Relaxed structures: PbZn4Se5

In PbZn4Se5, every Pb atom was replaced by Cd, Sn or Hg. Each began in the structure of PbZn4Se5, and the atoms and the lattice relaxed within its symmetry.

PbZn4Se5 (I-4m2), unstable to distortion according to a learned potential, relaxed in HSE06 (VASP):
{"group": "I-4m2", "cell": {"a": 4.113, "c": 30.576}, "sites": [["Pb", "2b", 0, 0, 0.5], ["Se", "2c", 0, 0.5, 0.25], ["Se", "4f", 0, 0.5, 0.0682], ["Se", "4f", 0, 0.5, 0.6591], ["Zn", "4e", 0, 0, 0.1136], ["Zn", "4e", 0, 0, 0.2955]]}

PbZn4Se5 (I-4m2), unstable to distortion according to a learned potential, relaxed in PBEsol (VASP):
{"group": "I-4m2", "cell": {"a": 4.064, "c": 30.336}, "sites": [["Pb", "2b", 0, 0, 0.5], ["Se", "2c", 0, 0.5, 0.25], ["Se", "4f", 0, 0.5, 0.0687], ["Se", "4f", 0, 0.5, 0.6592], ["Zn", "4e", 0, 0, 0.1138], ["Zn", "4e", 0, 0, 0.2954]]}

CdZn4Se5 (I-4m2), relaxed in HSE06 (VASP):
{"group": "I-4m2", "cell": {"a": 4.08, "c": 29.09}, "sites": [["Cd", "2b", 0, 0, 0.5], ["Se", "2c", 0, 0.5, 0.25], ["Se", "4f", 0, 0.5, 0.0573], ["Se", "4f", 0, 0.5, 0.6535], ["Zn", "4e", 0, 0, 0.1053], ["Zn", "4e", 0, 0, 0.2982]]}

CdZn4Se5 (I-4m2), relaxed in r2SCAN (VASP):
{"group": "I-4m2", "cell": {"a": 4.061, "c": 28.955}, "sites": [["Cd", "2b", 0, 0, 0.5], ["Se", "2c", 0, 0.5, 0.25], ["Se", "4f", 0, 0.5, 0.0579], ["Se", "4f", 0, 0.5, 0.6539], ["Zn", "4e", 0, 0, 0.1058], ["Zn", "4e", 0, 0, 0.298]]}

SnZn4Se5 (I-4m2), unstable to distortion according to a learned potential, relaxed in PBEsol (VASP):
{"group": "I-4m2", "cell": {"a": 4.043, "c": 30.336}, "sites": [["Se", "2c", 0, 0.5, 0.25], ["Se", "4f", 0, 0.5, 0.0673], ["Se", "4f", 0, 0.5, 0.6587], ["Sn", "2b", 0, 0, 0.5], ["Zn", "4e", 0, 0, 0.113], ["Zn", "4e", 0, 0, 0.2957]]}

SnZn4Se5 (I-4m2), unstable to distortion according to a learned potential, relaxed in r2SCAN (VASP):
{"group": "I-4m2", "cell": {"a": 4.064, "c": 30.527}, "sites": [["Se", "2c", 0, 0.5, 0.25], ["Se", "4f", 0, 0.5, 0.0675], ["Se", "4f", 0, 0.5, 0.6587], ["Sn", "2b", 0, 0, 0.5], ["Zn", "4e", 0, 0, 0.113], ["Zn", "4e", 0, 0, 0.2957]]}

CdZn4Se5 (I-4m2), held on the lattice of PbZn4Se5, relaxed in HSE06 (VASP):
{"group": "I-4m2", "cell": {"a": 4.113, "c": 30.576}, "sites": [["Cd", "2b", 0, 0, 0.5], ["Se", "2c", 0, 0.5, 0.25], ["Se", "4f", 0, 0.5, 0.057], ["Se", "4f", 0, 0.5, 0.6534], ["Zn", "4e", 0, 0, 0.105], ["Zn", "4e", 0, 0, 0.2983]]}

CdZn4Se5 (I-4m2), held on the lattice of PbZn4Se5, relaxed in PBEsol (VASP):
{"group": "I-4m2", "cell": {"a": 4.064, "c": 30.336}, "sites": [["Cd", "2b", 0, 0, 0.5], ["Se", "2c", 0, 0.5, 0.25], ["Se", "4f", 0, 0.5, 0.0573], ["Se", "4f", 0, 0.5, 0.6535], ["Zn", "4e", 0, 0, 0.1052], ["Zn", "4e", 0, 0, 0.2982]]}

CdZn4Se5 (I-4m2), held on the lattice of PbZn4Se5, relaxed in r2SCAN (VASP):
{"group": "I-4m2", "cell": {"a": 4.085, "c": 30.521}, "sites": [["Cd", "2b", 0, 0, 0.5], ["Se", "2c", 0, 0.5, 0.25], ["Se", "4f", 0, 0.5, 0.0577], ["Se", "4f", 0, 0.5, 0.6538], ["Zn", "4e", 0, 0, 0.1056], ["Zn", "4e", 0, 0, 0.2981]]}
